Computed properties of Ca2Au (I4/mmm)

Ca2Au was modelled from Ca2Rh (I4/mmm) by replacing Rh by Au.

How was it computed?
Structure relaxed by r2SCAN in our DFT code. Relaxed separately: PBEsol (our DFT code).

Computing times, on virtual CPUs of a shared AMD EPYC server
Method | k-points | One run
r2SCAN (our DFT code) | 11×11×11 | 43 s on 1 CPU
PBEsol (our DFT code) | 11×11×11 | 21 s on 1 CPU
SCAN (VASP) | 11×11×11 | not given
TM (VASP) | 11×11×11 | not given
HSE06 (our DFT code) | 9×9×9 | 36 s on 6 CPUs
HISS (our DFT code) | 9×9×9 | 32 s on 6 CPUs
One run is the wall time to compute the 3-atom cell from scratch, at fixed geometry with those k-points, plus any analysis of its bands, orbitals and charges, which differs between methods.

The plasma energy is the unscreened one, from the bands' slopes on the Fermi surface, which was sampled on a fine grid of its own, and not on the k-mesh. It is not the plasmon's energy, which is shifted by transitions between bands. Among metals that have been measured, Drude fits to optical data mostly come within 10% of such values for simple and noble metals. They are up to about 40% lower for transition metals and their compounds, and lower still for strongly correlated ones. The mean over directions is a root mean square. Spin-orbit coupling can matter with Au: in tests on metals with 5d elements, it lowered the plasma energy by 5% typically and 17% at most. The resistivity is only the part that phonons cause in a perfect, ordered crystal, by the Boltzmann equation with harmonic phonons and no thermal expansion. In tests, half of 74 compounds measured 1.1 to 2 times r2SCAN's value, or 1.2 to 2.1 times PBEsol's, in part from their defects. A quarter measured more, carbides often several times as much, and a few about a third less than was computed. Spin-orbit coupling is left out, and can matter with Au: in tests with Ta, W, Re, Ir and Pt, leaving it out put the resistivity 4 to 36% low. The mean over directions is the inverse of the mean conductivity, and is near a polycrystal's value.

Where are the atoms?
The crystal is tetragonal, I4/mmm (No. 139), with a = 3.665 Å, c = 13.159 Å. Its sites are Ca 4e (0, 0, 0.3695); Au 2a (0, 0, 0).

What is known of its stability?
At 0 K, r2SCAN finds no imaginary vibration in a supercell of 192 atoms.

What does the calculation predict?
Property | r2SCAN | PBEsol
Formation energy (eV/atom) | −0.589 | −0.545
Volume per atom (Å³) | 29.46 | 28.38
Resistivity from phonons at 300 K (mean over directions), in μΩ cm | 13.0 | 11.7
Drude plasma energy (mean over directions), in eV | 4.87 | 4.98

It has no band gap in r2SCAN. It has none in HSE06 or HISS either.